Relaxed structures: NaLaZr2O6

One point defect at a time was put into NaLaZr2O6: La-on-Na antisite; La vacancy; Na-on-La antisite. The perfect cell has 40 atoms. Its lattice was held, and the atoms relaxed.

A neutral La-on-Na antisite in NaLaZr2O6 (Imm2), 40-atom cell, relaxed in r2SCAN:
{"group": "Fmm2", "cell": {"a": 11.614, "b": 16.19, "c": 11.505}, "sites": [["La", "4a", 0, 0, 0.7463], ["La", "8c", 0, 0.2481, 0.262], ["La", "8d", 0.2491, 0, 0.0073], ["Na", "4a", 0, 0, 0.2384], ["Na", "8b", 0.25, 0.25, 0.491], ["O", "4a", 0, 0, 0.4523], ["O", "4a", 0, 0, 0.9526], ["O", "8b", 0.25, 0.25, 0.2007], ["O", "8c", 0, 0.2495, 0.5546], ["O", "8d", 0.2369, 0, 0.8019], ["O", "16e", 0.1187, 0.1502, 0.8699], ["O", "16e", 0.1237, 0.0935, 0.6261], ["O", "16e", 0.1259, 0.1515, 0.3753], ["O", "16e", 0.1281, 0.096, 0.1223], ["Zr", "8c", 0, 0.1244, 0.4975], ["Zr", "8c", 0, 0.1271, 0.0038], ["Zr", "16e", 0.2485, 0.1273, 0.2496]]}

A neutral La-on-Na antisite in NaLaZr2O6 (Imm2), 40-atom cell, relaxed in PBEsol:
{"group": "Fmm2", "cell": {"a": 11.564, "b": 16.112, "c": 11.458}, "sites": [["La", "4a", 0, 0, 0.7462], ["La", "8c", 0, 0.2484, 0.2625], ["La", "8d", 0.2492, 0, 0.0079], ["Na", "4a", 0, 0, 0.2394], ["Na", "8b", 0.25, 0.25, 0.4915], ["O", "4a", 0, 0, 0.4524], ["O", "4a", 0, 0, 0.9522], ["O", "8b", 0.25, 0.25, 0.2008], ["O", "8c", 0, 0.2495, 0.5555], ["O", "8d", 0.2367, 0, 0.8027], ["O", "16e", 0.1184, 0.1503, 0.8695], ["O", "16e", 0.1237, 0.0928, 0.626], ["O", "16e", 0.1252, 0.1518, 0.3747], ["O", "16e", 0.1289, 0.0956, 0.1215], ["Zr", "8c", 0, 0.1244, 0.4978], ["Zr", "8c", 0, 0.1269, 0.0035], ["Zr", "16e", 0.2487, 0.1271, 0.2496]]}

A neutral La vacancy in NaLaZr2O6 (Imm2), 40-atom cell, spin-polarized, relaxed in r2SCAN:
{"group": "Fmm2", "cell": {"a": 11.614, "b": 16.19, "c": 11.505}, "sites": [["La", "4a", 0, 0, 0.0106], ["La", "8b", 0.25, 0.25, 0.2475], ["Na", "8c", 0, 0.2378, 0.9993], ["Na", "8d", 0.2379, 0, 0.7498], ["O", "4a", 0, 0, 0.2621], ["O", "4a", 0, 0, 0.8008], ["O", "8b", 0.25, 0.25, 0.0425], ["O", "8c", 0, 0.25, 0.7065], ["O", "8d", 0.2243, 0, 0.9604], ["O", "16e", 0.1155, 0.1095, 0.1153], ["O", "16e", 0.1217, 0.1524, 0.8776], ["O", "16e", 0.1364, 0.1506, 0.3636], ["O", "16e", 0.1448, 0.1118, 0.6439], ["Zr", "8c", 0, 0.1231, 0.7462], ["Zr", "8c", 0, 0.1255, 0.2574], ["Zr", "16e", 0.2456, 0.1228, 0.4988]]}

A neutral La vacancy in NaLaZr2O6 (Imm2), 40-atom cell, spin-polarized, relaxed in PBEsol:
{"group": "Fmm2", "cell": {"a": 11.564, "b": 16.112, "c": 11.458}, "sites": [["La", "4a", 0, 0, 0.0149], ["La", "8b", 0.25, 0.25, 0.2483], ["Na", "8c", 0, 0.2384, 0.9996], ["Na", "8d", 0.2412, 0, 0.749], ["O", "4a", 0, 0, 0.2596], ["O", "4a", 0, 0, 0.8039], ["O", "8b", 0.25, 0.25, 0.0431], ["O", "8c", 0, 0.2496, 0.707], ["O", "8d", 0.2215, 0, 0.9607], ["O", "16e", 0.1156, 0.1101, 0.1155], ["O", "16e", 0.1231, 0.1543, 0.8759], ["O", "16e", 0.1368, 0.1506, 0.3634], ["O", "16e", 0.1439, 0.112, 0.6431], ["Zr", "8c", 0, 0.1226, 0.7471], ["Zr", "8c", 0, 0.1257, 0.257], ["Zr", "16e", 0.2467, 0.1229, 0.4989]]}

A neutral Na-on-La antisite in NaLaZr2O6 (Imm2), 40-atom cell, spin-polarized, relaxed in r2SCAN:
{"group": "Fmm2", "cell": {"a": 11.614, "b": 16.19, "c": 11.505}, "sites": [["La", "4a", 0, 0, 0.0109], ["La", "8b", 0.25, 0.25, 0.255], ["Na", "4a", 0, 0, 0.5171], ["Na", "8c", 0, 0.2461, 0.9876], ["Na", "8d", 0.2443, 0, 0.7422], ["O", "4a", 0, 0, 0.309], ["O", "4a", 0, 0, 0.8051], ["O", "8b", 0.25, 0.25, 0.0497], ["O", "8c", 0, 0.2497, 0.2101], ["O", "8d", 0.2265, 0, 0.9544], ["O", "16e", 0.1189, 0.1015, 0.1229], ["O", "16e", 0.1262, 0.1541, 0.8701], ["O", "16e", 0.1284, 0.1018, 0.6261], ["O", "16e", 0.1323, 0.1539, 0.3689], ["Zr", "8c", 0, 0.1196, 0.259], ["Zr", "8c", 0, 0.1206, 0.7458], ["Zr", "16e", 0.2491, 0.1232, 0.4996]]}

A neutral Na-on-La antisite in NaLaZr2O6 (Imm2), 40-atom cell, spin-polarized, relaxed in PBEsol:
{"group": "Fmm2", "cell": {"a": 11.564, "b": 16.112, "c": 11.458}, "sites": [["La", "4a", 0, 0, 0.0096], ["La", "8b", 0.25, 0.25, 0.2553], ["Na", "4a", 0, 0, 0.5164], ["Na", "8c", 0, 0.2455, 0.9943], ["Na", "8d", 0.2437, 0, 0.7436], ["O", "4a", 0, 0, 0.3043], ["O", "4a", 0, 0, 0.805], ["O", "8b", 0.25, 0.25, 0.0505], ["O", "8c", 0, 0.2495, 0.2071], ["O", "8d", 0.2262, 0, 0.9547], ["O", "16e", 0.1182, 0.1014, 0.1207], ["O", "16e", 0.1268, 0.1545, 0.871], ["O", "16e", 0.1294, 0.102, 0.6272], ["O", "16e", 0.1337, 0.1534, 0.3678], ["Zr", "8c", 0, 0.1221, 0.2573], ["Zr", "8c", 0, 0.1236, 0.7464], ["Zr", "16e", 0.249, 0.1232, 0.4998]]}
